Crystal record: TiV2NbSe8 (Cmm2)

This crystal was built from TiV2NbO8 (Cmm2; itself made from VO2 by substitution) by replacing O by Se.

Structure relaxed by PBEsol in the program GPAW. Also run on that structure: LAK (VASP) and LDA (VASP).

Computing times, on virtual CPUs of a shared server
Method | k-points | One run
PBEsol (GPAW) | 6×6×5 | 11 min on 8 CPUs
LDA (VASP) | 6×6×5 | not given
LAK (VASP) | 6×6×5 | not given
One run is the wall time to compute the 12-atom cell from scratch, at fixed geometry with those k-points, plus any analysis of its bands, orbitals and charges, which differs between methods.

A machine-learned potential finds that this structure, once disturbed, distorts and gains at least 35 meV per atom. The density of states is a broadened average over interpolated bands, and can be 20% or more from the value at the Fermi level itself. The spins were started parallel, and another order may lie lower.

data_TiV2NbSe8
_symmetry_space_group_name_H-M 'Cmm2'
_symmetry_Int_Tables_number 35
_cell_length_a 8.612
_cell_length_b 8.663
_cell_length_c 6.804
_cell_angle_alpha 90
_cell_angle_beta 90
_cell_angle_gamma 90
loop_
_atom_site_label
_atom_site_fract_x
_atom_site_fract_y
_atom_site_fract_z
Se1 0.2917 0 0.9969
Se2 0 0.204 0.2421
Se3 0.3 0 0.5045
Se4 0 0.2107 0.7558
Ti1 0 0.5 0.2422
V1 0 0 0.9917
V2 0 0.5 0.7594
Nb1 0 0 0.5081

Formation energy (eV/atom): PBEsol gives −0.695
Spin moment per atom (μB): PBEsol gives 0.16, LAK gives 0.25, LDA gives 0.02
Volume per atom (Å³): PBEsol gives 21.15
Density of states within 0.4 eV of E_F (states/eV per atom): PBEsol gives 0.65, LAK gives 0.47, LDA gives 0.72

It has no band gap in PBEsol, and the states at the Fermi level are mainly V d and Se p. Local-orbital PBE in the program CP2K has no result, as it didn't converge within the allowed steps.